Computed properties of Nb4P2BN (P-6m2)

Nb4P2BN was derived from Nb2SC (P63/mmc) by replacing C by N, then replacing S by P, then making a 2 + 2 superlattice of N and B (0001) planes (on the ordered crystal's own axes).

Structure relaxed by PBEsol in the program VASP. Relaxed separately: the machine-learned potential PET-OMat-S.

Computing times, on virtual CPUs of a shared Intel Xeon server
Method | k-points | One run
PBEsol (VASP) | 11×11×2 | 4.4 min on 2 CPUs
rSCAN (VASP) | 11×11×2 | 48 min on 2 CPUs
PET-OMat-S | n/a | under 1 s on 1 CPU
One run is the wall time to compute the 16-atom cell from scratch, at fixed geometry with those k-points, plus any analysis of its bands, orbitals and charges, which differs between methods.

The formation energy's elemental references include orthorhombic P. The density of states is a broadened average over interpolated bands, and can be 20% or more from the value at the Fermi level itself.

Formation energy (eV/atom): PBEsol gives −0.986, PET-OMat-S gives −0.836
Volume per atom (Å³): PBEsol gives 13.46, PET-OMat-S gives 13.99
Bulk modulus (GPa): PET-OMat-S gives 201
Density of states within 0.4 eV of E_F (states/eV per atom): PBEsol gives 0.39

It has no band gap in PBEsol, and the states at the Fermi level are mainly Nb d.

At 0 K, PET-OMat-S finds no imaginary vibration in a supercell of 64 atoms.

data_Nb4P2BN
_symmetry_space_group_name_H-M 'P-6m2'
_symmetry_Int_Tables_number 187
_cell_length_a 3.288
_cell_length_b 3.288
_cell_length_c 23.005
_cell_angle_alpha 90
_cell_angle_beta 90
_cell_angle_gamma 120
loop_
_atom_site_label
_atom_site_fract_x
_atom_site_fract_y
_atom_site_fract_z
B1 0 0 0.1269
N1 0 0 0.3773
P1 0.6667 0.3333 0.2538
P2 0.3333 0.6667 0
P3 0.3333 0.6667 0.5
Nb1 0.3333 0.6667 0.3289
Nb2 0.3333 0.6667 0.1808
Nb3 0.6667 0.3333 0.0735
Nb4 0.6667 0.3333 0.424